Trigonal Li2SiTeO6 from first principles

The starting structure is a calculated one from the Open Quantum Materials Database.

How was it computed?
HSE06: hybrid DFT (our DFT code), gave the structure
r2SCAN: meta-GGA DFT (our DFT code), relaxed for itself
PBE0+SOC: hybrid DFT (our DFT code), relaxed for itself

Computing times, on virtual CPUs of a shared AMD EPYC server
Method | k-points | One run
HSE06 (our DFT code) | 6×6×6 | 70 s on 2 CPUs
r2SCAN (our DFT code) | 6×6×6 | 36 s on 1 CPU
MS2 (GPAW) | 6×6×6 | not given
mBEEF (VASP) | 6×6×6 | not given
PBE0+SOC (our DFT code) | 4×4×4 | 4.1 min on 2 CPUs
RPA@r2SCAN (VASP) | n/a | not given
HSE06+BSE (VASP) | 5×5×5 | not given
One run is the wall time to compute the 10-atom cell from scratch, at fixed geometry with those k-points, plus any analysis of its bands, orbitals and charges, which differs between methods. Semilocal runs correct the energies, forces and stresses of PBE0+SOC (our DFT code) for a coarse k-mesh, and a single run's time leaves them out. The time of a method with +BSE in its name includes its semilocal bands and screening, but not the run whose gap it borrows. The RPA's time for a cell covers about twenty starts of its program, on the primitive cell and several k-meshes, which count as one run.

PBE0 is a global hybrid on PBE. PBE0 typically makes a semiconductor's gap 0.5 eV too wide.

What does the calculation predict?
Band gap (eV): HSE06 gives 5.74, r2SCAN gives 4.38, PBE0+SOC gives 6.49
Formation energy (eV/atom): HSE06 gives −1.931, r2SCAN gives −2.046
Volume per atom (Å³): HSE06 gives 9.89, r2SCAN gives 9.84, PBE0+SOC gives 9.88
Bulk modulus (GPa): HSE06 gives 94, r2SCAN gives 100, PBE0+SOC gives 94
Harmonic-mean electron mass (m_e): HSE06 gives 0.635, r2SCAN gives 0.671
Harmonic-mean hole mass (m_e): HSE06 gives 3.04, r2SCAN gives 3.20

In HSE06 the gap is indirect. Excitons were added by the Bethe-Salpeter equation (HSE06+BSE, in VASP), on r2SCAN bands moved rigidly to the gap of HSE06. In tests, such excitons' binding energies lay 10 to 90% above those of published calculations. The ions are held still. In a polar crystal their screening weakens the real binding, at times severalfold if it is well under 1 eV. The equation's k-mesh and limited bands can put its refractive index 5% off, or 10% near the absorption edge. HSE06's gap is often 1 to 3 eV too narrow in a wide-gap crystal, and about 1 eV in a thin film, which puts the excitons too low by as much, and an index up to 15% too high. In HSE06+BSE, the lowest direct exciton's binding energy is 1.66 eV, the lowest bright exciton's energy is 4.58 eV and the mean refractive index at 589 nm is 1.85. The binding energy counts from the smallest direct gap, and that exciton is dark or weak. The cohesive energies that follow leave out zero-point motion and spin-orbit coupling. Auxiliary-field quantum Monte Carlo (AFQMC, in our DFT code with VASP) gives a cohesive energy of 4.77 ± 0.07 eV/atom at the HSE06 geometry, while PBEsol gives 5.11, r2SCAN gives 4.76, Hartree-Fock gives 2.71 and the RPA on Hartree-Fock's orbitals gives 4.33.

What is known of its stability?
At 0 K, PBEsol in our DFT code finds no imaginary vibration at the zone centre. The RPA's numerical error is about 5 meV per atom in a crystal with a clear gap and 15 in one without, or at times three times that, so it doesn't resolve smaller differences. In RPA@r2SCAN (VASP), at the HSE06 geometry, this crystal's formation energy from the elements is −2.102 eV/atom.

Where are the atoms?
The crystal is trigonal (R3). Its primitive cell in fractional coordinates:
a, b, c = 5.557, 5.557, 5.557 Å; α, β, γ = 52.12°, 52.12°, 52.12°
Li 0.9941 0.9941 0.9941
Li 0.7337 0.7337 0.7337
O 0.1765 0.4286 0.7864
O 0.4286 0.7864 0.1765
O 0.7864 0.1765 0.4286
O 0.3226 0.9145 0.5838
O 0.9145 0.5838 0.3226
O 0.5838 0.3226 0.9145
Si 0.5303 0.5303 0.5303
Te 0.2065 0.2065 0.2065

Si has 6 O at 1.78 to 1.82 Å; Te has 6 O at 1.91 to 1.92 Å.